Relaxed structures: CoNiCu4Al4

Hydrostatic pressure was applied to CoNiCu4Al4. The atoms and the lattice relaxed at each pressure.

CoNiCu4Al4 (Cm), relaxed in LDA (SIESTA):
{"group": "Cm", "cell": {"a": 11.448, "b": 3.965, "c": 6.561, "beta": 123.21}, "sites": [["Al", "2a", 0.1352, 0.5, 0.2376], ["Al", "2a", 0.1655, 0, 0.8724], ["Al", "2a", 0.3881, 0, 0.7611], ["Al", "2a", 0.4864, 0, 0.4554], ["Co", "2a", 0.4093, 0.5, 0.5643], ["Cu", "2a", 0.0997, 0, 0.4466], ["Cu", "2a", 0.243, 0.5, 0.71], ["Cu", "2a", 0.2555, 0, 0.3018], ["Cu", "2a", 0.4947, 0.5, 0.0081], ["Ni", "2a", 0.3228, 0.5, 0.1427]]}

CoNiCu4Al4 (Cm), at 1.5 GPa, relaxed in r2SCAN (VASP):
{"group": "Cm", "cell": {"a": 11.539, "b": 3.997, "c": 6.638, "beta": 123.2}, "sites": [["Al", "2a", 0.1342, 0.5, 0.2389], ["Al", "2a", 0.1646, 0, 0.8687], ["Al", "2a", 0.3863, 0, 0.7597], ["Al", "2a", 0.4903, 0, 0.4703], ["Co", "2a", 0.4085, 0.5, 0.5628], ["Cu", "2a", 0.0987, 0, 0.4437], ["Cu", "2a", 0.2436, 0.5, 0.7109], ["Cu", "2a", 0.256, 0, 0.2982], ["Cu", "2a", 0.496, 0.5, 0.0058], ["Ni", "2a", 0.3217, 0.5, 0.141]]}

CoNiCu4Al4 (Cm), at 1.5 GPa, relaxed in PBEsol (GPAW):
{"group": "Cm", "cell": {"a": 11.543, "b": 3.999, "c": 6.622, "beta": 123.14}, "sites": [["Al", "2a", 0.1347, 0.5, 0.2367], ["Al", "2a", 0.1652, 0, 0.8714], ["Al", "2a", 0.3875, 0, 0.7614], ["Al", "2a", 0.4879, 0, 0.46], ["Co", "2a", 0.4089, 0.5, 0.5637], ["Cu", "2a", 0.0994, 0, 0.4459], ["Cu", "2a", 0.2428, 0.5, 0.7106], ["Cu", "2a", 0.256, 0, 0.3011], ["Cu", "2a", 0.4952, 0.5, 0.0073], ["Ni", "2a", 0.3224, 0.5, 0.142]]}

CoNiCu4Al4 (Cm), at 1.5 GPa, relaxed in LDA (SIESTA):
{"group": "Cm", "cell": {"a": 11.411, "b": 3.953, "c": 6.535, "beta": 123.14}, "sites": [["Al", "2a", 0.135, 0.5, 0.2367], ["Al", "2a", 0.1655, 0, 0.8727], ["Al", "2a", 0.3881, 0, 0.7619], ["Al", "2a", 0.4863, 0, 0.4546], ["Co", "2a", 0.4094, 0.5, 0.5645], ["Cu", "2a", 0.0999, 0, 0.4471], ["Cu", "2a", 0.2427, 0.5, 0.7095], ["Cu", "2a", 0.2556, 0, 0.3023], ["Cu", "2a", 0.4946, 0.5, 0.0084], ["Ni", "2a", 0.323, 0.5, 0.1424]]}

CoNiCu4Al4 (Cm), at 3 GPa, relaxed in r2SCAN (VASP):
{"group": "Cm", "cell": {"a": 11.499, "b": 3.985, "c": 6.61, "beta": 123.14}, "sites": [["Al", "2a", 0.134, 0.5, 0.2379], ["Al", "2a", 0.1647, 0, 0.8691], ["Al", "2a", 0.3863, 0, 0.7606], ["Al", "2a", 0.4902, 0, 0.4695], ["Co", "2a", 0.4086, 0.5, 0.5629], ["Cu", "2a", 0.0989, 0, 0.4441], ["Cu", "2a", 0.2433, 0.5, 0.7104], ["Cu", "2a", 0.2562, 0, 0.2988], ["Cu", "2a", 0.4959, 0.5, 0.006], ["Ni", "2a", 0.3219, 0.5, 0.1407]]}

CoNiCu4Al4 (Cm), at 3 GPa, relaxed in PBEsol (GPAW):
{"group": "Cm", "cell": {"a": 11.503, "b": 3.987, "c": 6.594, "beta": 123.09}, "sites": [["Al", "2a", 0.1346, 0.5, 0.2357], ["Al", "2a", 0.1652, 0, 0.8718], ["Al", "2a", 0.3874, 0, 0.7621], ["Al", "2a", 0.4878, 0, 0.4593], ["Co", "2a", 0.409, 0.5, 0.5639], ["Cu", "2a", 0.0996, 0, 0.4463], ["Cu", "2a", 0.2426, 0.5, 0.7101], ["Cu", "2a", 0.2561, 0, 0.3017], ["Cu", "2a", 0.4951, 0.5, 0.0075], ["Ni", "2a", 0.3227, 0.5, 0.1416]]}

CoNiCu4Al4 (Cm), at 3 GPa, relaxed in LDA (SIESTA):
{"group": "Cm", "cell": {"a": 11.374, "b": 3.941, "c": 6.51, "beta": 123.08}, "sites": [["Al", "2a", 0.1349, 0.5, 0.2359], ["Al", "2a", 0.1655, 0, 0.8729], ["Al", "2a", 0.388, 0, 0.7625], ["Al", "2a", 0.4862, 0, 0.4539], ["Co", "2a", 0.4094, 0.5, 0.5646], ["Cu", "2a", 0.1, 0, 0.4474], ["Cu", "2a", 0.2424, 0.5, 0.7091], ["Cu", "2a", 0.2558, 0, 0.3028], ["Cu", "2a", 0.4945, 0.5, 0.0087], ["Ni", "2a", 0.3231, 0.5, 0.1421]]}

CoNiCu4Al4 (Cm), at 4.5 GPa, relaxed in r2SCAN (VASP):
{"group": "Cm", "cell": {"a": 11.46, "b": 3.973, "c": 6.583, "beta": 123.08}, "sites": [["Al", "2a", 0.1338, 0.5, 0.2369], ["Al", "2a", 0.1647, 0, 0.8695], ["Al", "2a", 0.3863, 0, 0.7613], ["Al", "2a", 0.4901, 0, 0.4687], ["Co", "2a", 0.4086, 0.5, 0.5631], ["Cu", "2a", 0.0991, 0, 0.4445], ["Cu", "2a", 0.2431, 0.5, 0.7098], ["Cu", "2a", 0.2564, 0, 0.2994], ["Cu", "2a", 0.4958, 0.5, 0.0063], ["Ni", "2a", 0.3222, 0.5, 0.1404]]}

CoNiCu4Al4 (Cm), at 4.5 GPa, relaxed in PBEsol (GPAW):
{"group": "Cm", "cell": {"a": 11.465, "b": 3.975, "c": 6.568, "beta": 123.03}, "sites": [["Al", "2a", 0.1344, 0.5, 0.2349], ["Al", "2a", 0.1652, 0, 0.8721], ["Al", "2a", 0.3874, 0, 0.7628], ["Al", "2a", 0.4877, 0, 0.4586], ["Co", "2a", 0.409, 0.5, 0.5641], ["Cu", "2a", 0.0997, 0, 0.4466], ["Cu", "2a", 0.2424, 0.5, 0.7096], ["Cu", "2a", 0.2563, 0, 0.3022], ["Cu", "2a", 0.4951, 0.5, 0.0077], ["Ni", "2a", 0.3228, 0.5, 0.1413]]}

CoNiCu4Al4 (Cm), at 4.5 GPa, relaxed in LDA (SIESTA):
{"group": "Cm", "cell": {"a": 11.339, "b": 3.93, "c": 6.486, "beta": 123.03}, "sites": [["Al", "2a", 0.0138, 0.5, 0.5465], ["Al", "2a", 0.112, 0.5, 0.2368], ["Al", "2a", 0.3345, 0.5, 0.1269], ["Al", "2a", 0.3653, 0, 0.7649], ["Co", "2a", 0.0905, 0, 0.4352], ["Cu", "2a", 0.0055, 0, 0.9911], ["Cu", "2a", 0.2441, 0.5, 0.6968], ["Cu", "2a", 0.2578, 0, 0.2913], ["Cu", "2a", 0.3998, 0.5, 0.5523], ["Ni", "2a", 0.1767, 0, 0.8581]]}
